WSn2S3Se3 (P3m1)

WSn2S3Se3 was derived from MoSn2S3Se3 (P3m1; itself made from SnSe2 by substitution) by replacing Mo by W.

We optimised the atoms and lattice with plane-wave rev-vdW-DF2 in VASP, keeping the symmetry.

Computing times, on virtual CPUs of a shared server
Method | k-points | One run
rev-vdW-DF2 (VASP) | 10×10×2 | 3.6 min on 16 CPUs
One run is the wall time to compute the 9-atom cell from scratch, at fixed geometry with those k-points, plus any analysis of its bands, orbitals and charges, which differs between methods.

A machine-learned potential finds that this structure, once disturbed, distorts and gains at least 54 meV per atom. The density of states is a broadened average over interpolated bands, and can be 20% or more from the value at the Fermi level itself. The formation energy's elemental references include the S8 molecule.

The crystal is trigonal (P3m1). Its primitive cell in POSCAR format:
WSn2S3Se3
1.0
3.6288 0 0
-1.8144 3.1427 0
0 0 17.9679
S Se W Sn
3 3 1 2
Direct
0.6667 0.3333 0.2569
0.6667 0.3333 0.5764
0.3333 0.6667 0.7442
0.3333 0.6667 0.0979
0.3333 0.6667 0.4174
0.6667 0.3333 0.9116
0 0 0.3303
0 0 0.0048
0 0 0.6605

Property | rev-vdW-DF2
Formation energy (eV/atom) | −0.353
Volume per atom (Å³) | 22.77
Density of states at E_F (states/eV per atom) | 0.22

It has no band gap in rev-vdW-DF2.